Relaxed structures: C4H5F2NO2

Hydrostatic pressure was applied to C4H5F2NO2. The atoms and the lattice relaxed at each pressure.

C4H5F2NO2 (P21/c), relaxed in r2SCAN+D3(BJ):
{"group": "P2_1/c", "cell": {"a": 9.099, "b": 5.169, "c": 10.603, "beta": 95.37}, "sites": [["C", "4e", 0.13, 0.6706, 0.6446], ["C", "4e", 0.2317, 0.0129, 0.5115], ["C", "4e", 0.2765, 0.0105, 0.7469], ["C", "4e", 0.3435, 0.0508, 0.6238], ["F", "4e", 0.4014, 0.206, 0.1203], ["F", "4e", 0.4587, 0.6192, 0.1176], ["H", "4e", 0.0766, 0.712, 0.4588], ["H", "4e", 0.1662, 0.1897, 0.4994], ["H", "4e", 0.1907, 0.155, 0.7559], ["H", "4e", 0.2881, 0.52, 0.927], ["H", "4e", 0.361, 0.0185, 0.8263], ["N", "4e", 0.1387, 0.7074, 0.0339], ["O", "4e", 0.0534, 0.022, 0.157], ["O", "4e", 0.2136, 0.7438, 0.2479]]}

C4H5F2NO2 (P21/c), relaxed in rVV10:
{"group": "P2_1/c", "cell": {"a": 9.09, "b": 5.17, "c": 10.656, "beta": 95.68}, "sites": [["C", "4e", 0.1304, 0.6674, 0.6458], ["C", "4e", 0.2325, 0.0111, 0.5117], ["C", "4e", 0.2796, 0.0121, 0.7482], ["C", "4e", 0.3451, 0.0524, 0.6243], ["F", "4e", 0.4024, 0.199, 0.1195], ["F", "4e", 0.464, 0.6174, 0.1184], ["H", "4e", 0.0753, 0.7082, 0.4588], ["H", "4e", 0.1661, 0.1886, 0.4981], ["H", "4e", 0.1928, 0.1567, 0.7576], ["H", "4e", 0.2889, 0.5239, 0.9272], ["H", "4e", 0.3656, 0.0196, 0.8275], ["N", "4e", 0.1381, 0.7101, 0.0346], ["O", "4e", 0.0533, 0.0275, 0.1589], ["O", "4e", 0.2159, 0.7456, 0.2498]]}

C4H5F2NO2 (P21/c), relaxed in HSE06+D3(BJ):
{"group": "P2_1/c", "cell": {"a": 9.187, "b": 5.272, "c": 10.9, "beta": 97.14}, "sites": [["C", "4e", 0.1311, 0.6656, 0.6417], ["C", "4e", 0.2279, 0.5042, 0.0106], ["C", "4e", 0.2765, 0.0014, 0.7396], ["C", "4e", 0.3414, 0.0376, 0.6206], ["F", "4e", 0.3971, 0.2252, 0.1163], ["F", "4e", 0.4554, 0.6263, 0.1171], ["H", "4e", 0.0743, 0.699, 0.4601], ["H", "4e", 0.1624, 0.1684, 0.4969], ["H", "4e", 0.1927, 0.1455, 0.7465], ["H", "4e", 0.2815, 0.538, 0.9286], ["H", "4e", 0.3619, 0.0123, 0.818], ["N", "4e", 0.1373, 0.719, 0.0332], ["O", "4e", 0.0565, 0.0228, 0.1541], ["O", "4e", 0.2139, 0.7447, 0.2422]]}

C4H5F2NO2 (P21/c), at 1.5 GPa, relaxed in r2SCAN+D3(BJ):
{"group": "P2_1/c", "cell": {"a": 8.967, "b": 5.01, "c": 10.271, "beta": 95.13}, "sites": [["C", "4e", 0.1292, 0.6778, 0.6477], ["C", "4e", 0.2327, 0.0284, 0.51], ["C", "4e", 0.2788, 0.0257, 0.7526], ["C", "4e", 0.346, 0.0677, 0.6252], ["F", "4e", 0.4044, 0.1814, 0.1201], ["F", "4e", 0.4626, 0.608, 0.1184], ["H", "4e", 0.0747, 0.7199, 0.4561], ["H", "4e", 0.1668, 0.2111, 0.4969], ["H", "4e", 0.1909, 0.1726, 0.7621], ["H", "4e", 0.29, 0.5076, 0.9231], ["H", "4e", 0.3642, 0.0339, 0.8342], ["N", "4e", 0.1376, 0.697, 0.0335], ["O", "4e", 0.0501, 0.019, 0.1615], ["O", "4e", 0.2162, 0.7372, 0.253]]}

C4H5F2NO2 (P21/c), at 1.5 GPa, relaxed in rVV10:
{"group": "P2_1/c", "cell": {"a": 8.983, "b": 5.028, "c": 10.339, "beta": 95.76}, "sites": [["C", "4e", 0.1295, 0.6774, 0.6484], ["C", "4e", 0.2326, 0.027, 0.5095], ["C", "4e", 0.2815, 0.0302, 0.7531], ["C", "4e", 0.3466, 0.0712, 0.6252], ["F", "4e", 0.4038, 0.173, 0.1183], ["F", "4e", 0.467, 0.603, 0.1195], ["H", "4e", 0.0737, 0.7157, 0.4556], ["H", "4e", 0.1658, 0.2093, 0.4943], ["H", "4e", 0.193, 0.177, 0.7627], ["H", "4e", 0.2898, 0.5117, 0.9231], ["H", "4e", 0.3686, 0.0383, 0.8347], ["N", "4e", 0.1369, 0.6988, 0.0337], ["O", "4e", 0.0504, 0.0212, 0.1632], ["O", "4e", 0.2182, 0.7352, 0.2546]]}

C4H5F2NO2 (P21/c), at 1.5 GPa, relaxed in HSE06+D3(BJ):
{"group": "P2_1/c", "cell": {"a": 9.006, "b": 5.072, "c": 10.408, "beta": 96.3}, "sites": [["C", "4e", 0.13, 0.6771, 0.6456], ["C", "4e", 0.2305, 0.0187, 0.5088], ["C", "4e", 0.2789, 0.0222, 0.7479], ["C", "4e", 0.345, 0.0614, 0.6228], ["F", "4e", 0.4015, 0.192, 0.1174], ["F", "4e", 0.461, 0.6091, 0.1182], ["H", "4e", 0.0744, 0.7114, 0.4561], ["H", "4e", 0.1643, 0.1984, 0.4946], ["H", "4e", 0.1927, 0.17, 0.7562], ["H", "4e", 0.2862, 0.5173, 0.9232], ["H", "4e", 0.3652, 0.032, 0.8292], ["N", "4e", 0.1375, 0.7034, 0.0324], ["O", "4e", 0.0524, 0.0168, 0.1595], ["O", "4e", 0.2157, 0.7339, 0.2496]]}

C4H5F2NO2 (P21/c), at 3 GPa, relaxed in r2SCAN+D3(BJ):
{"group": "P2_1/c", "cell": {"a": 8.868, "b": 4.912, "c": 10.099, "beta": 94.84}, "sites": [["C", "4e", 0.1287, 0.6781, 0.6495], ["C", "4e", 0.2332, 0.0349, 0.5098], ["C", "4e", 0.2801, 0.0305, 0.756], ["C", "4e", 0.3475, 0.0747, 0.6262], ["F", "4e", 0.4063, 0.1694, 0.1203], ["F", "4e", 0.4653, 0.6046, 0.1187], ["H", "4e", 0.0728, 0.7227, 0.4551], ["H", "4e", 0.1671, 0.2215, 0.4963], ["H", "4e", 0.1903, 0.1781, 0.766], ["H", "4e", 0.2914, 0.5027, 0.9216], ["H", "4e", 0.366, 0.0386, 0.8388], ["N", "4e", 0.1366, 0.6936, 0.0338], ["O", "4e", 0.0481, 0.0219, 0.1641], ["O", "4e", 0.2181, 0.7384, 0.2556]]}

C4H5F2NO2 (P21/c), at 3 GPa, relaxed in rVV10:
{"group": "P2_1/c", "cell": {"a": 8.898, "b": 4.931, "c": 10.172, "beta": 95.32}, "sites": [["C", "4e", 0.1289, 0.6767, 0.6502], ["C", "4e", 0.2332, 0.0333, 0.5099], ["C", "4e", 0.2824, 0.0332, 0.7569], ["C", "4e", 0.3479, 0.0773, 0.6267], ["F", "4e", 0.4053, 0.1619, 0.1193], ["F", "4e", 0.4692, 0.6002, 0.1199], ["H", "4e", 0.0719, 0.7191, 0.4549], ["H", "4e", 0.1664, 0.2198, 0.4948], ["H", "4e", 0.1922, 0.1806, 0.7673], ["H", "4e", 0.2913, 0.5065, 0.9222], ["H", "4e", 0.3697, 0.0405, 0.8395], ["N", "4e", 0.1359, 0.6954, 0.0343], ["O", "4e", 0.0483, 0.025, 0.1654], ["O", "4e", 0.2198, 0.7381, 0.2572]]}

C4H5F2NO2 (P21/c), at 3 GPa, relaxed in HSE06+D3(BJ):
{"group": "P2_1/c", "cell": {"a": 8.895, "b": 4.957, "c": 10.187, "beta": 95.78}, "sites": [["C", "4e", 0.1293, 0.6785, 0.6478], ["C", "4e", 0.2315, 0.0278, 0.5087], ["C", "4e", 0.2801, 0.0283, 0.7524], ["C", "4e", 0.3469, 0.0704, 0.6244], ["F", "4e", 0.4039, 0.1774, 0.1183], ["F", "4e", 0.464, 0.6042, 0.1186], ["H", "4e", 0.0728, 0.716, 0.4548], ["H", "4e", 0.1651, 0.2119, 0.4945], ["H", "4e", 0.192, 0.1772, 0.7615], ["H", "4e", 0.2884, 0.5095, 0.9213], ["H", "4e", 0.3668, 0.0377, 0.8349], ["N", "4e", 0.1367, 0.6982, 0.0327], ["O", "4e", 0.0499, 0.019, 0.1623], ["O", "4e", 0.2175, 0.7344, 0.253]]}

C4H5F2NO2 (P21/c), at 4.5 GPa, relaxed in r2SCAN+D3(BJ):
{"group": "P2_1/c", "cell": {"a": 8.786, "b": 4.841, "c": 9.971, "beta": 94.76}, "sites": [["C", "4e", 0.1284, 0.6782, 0.651], ["C", "4e", 0.2332, 0.0396, 0.5098], ["C", "4e", 0.2811, 0.0344, 0.7587], ["C", "4e", 0.3485, 0.0804, 0.6272], ["F", "4e", 0.4071, 0.1597, 0.1203], ["F", "4e", 0.4675, 0.6006, 0.1193], ["H", "4e", 0.0709, 0.7243, 0.4544], ["H", "4e", 0.1668, 0.2288, 0.4957], ["H", "4e", 0.1897, 0.1818, 0.769], ["H", "4e", 0.2921, 0.0006, 0.4207], ["H", "4e", 0.3675, 0.0429, 0.8425], ["N", "4e", 0.1355, 0.6913, 0.0341], ["O", "4e", 0.0467, 0.0241, 0.1662], ["O", "4e", 0.2201, 0.7392, 0.2576]]}

C4H5F2NO2 (P21/c), at 4.5 GPa, relaxed in rVV10:
{"group": "P2_1/c", "cell": {"a": 8.824, "b": 4.862, "c": 10.046, "beta": 95.1}, "sites": [["C", "4e", 0.1285, 0.6767, 0.6515], ["C", "4e", 0.2334, 0.038, 0.5098], ["C", "4e", 0.2831, 0.0364, 0.7594], ["C", "4e", 0.3488, 0.0824, 0.6275], ["F", "4e", 0.4063, 0.1532, 0.1192], ["F", "4e", 0.471, 0.5974, 0.1202], ["H", "4e", 0.0702, 0.7212, 0.4542], ["H", "4e", 0.1665, 0.2272, 0.4943], ["H", "4e", 0.1913, 0.1837, 0.7701], ["H", "4e", 0.2923, 0.5033, 0.9212], ["H", "4e", 0.3705, 0.0439, 0.8429], ["N", "4e", 0.1349, 0.6929, 0.0345], ["O", "4e", 0.0469, 0.0274, 0.1673], ["O", "4e", 0.2214, 0.7394, 0.2589]]}

C4H5F2NO2 (P21/c), at 4.5 GPa, relaxed in HSE06+D3(BJ):
{"group": "P2_1/c", "cell": {"a": 8.809, "b": 4.877, "c": 10.031, "beta": 95.59}, "sites": [["C", "4e", 0.1289, 0.6796, 0.6495], ["C", "4e", 0.2318, 0.034, 0.5085], ["C", "4e", 0.2811, 0.0335, 0.7555], ["C", "4e", 0.348, 0.0774, 0.6255], ["F", "4e", 0.405, 0.166, 0.1185], ["F", "4e", 0.4663, 0.5996, 0.1191], ["H", "4e", 0.0713, 0.7186, 0.4538], ["H", "4e", 0.165, 0.2212, 0.4939], ["H", "4e", 0.1913, 0.1827, 0.765], ["H", "4e", 0.2894, 0.5046, 0.92], ["H", "4e", 0.3682, 0.043, 0.8392], ["N", "4e", 0.1358, 0.6948, 0.0329], ["O", "4e", 0.0482, 0.0205, 0.1647], ["O", "4e", 0.2191, 0.7343, 0.2555]]}
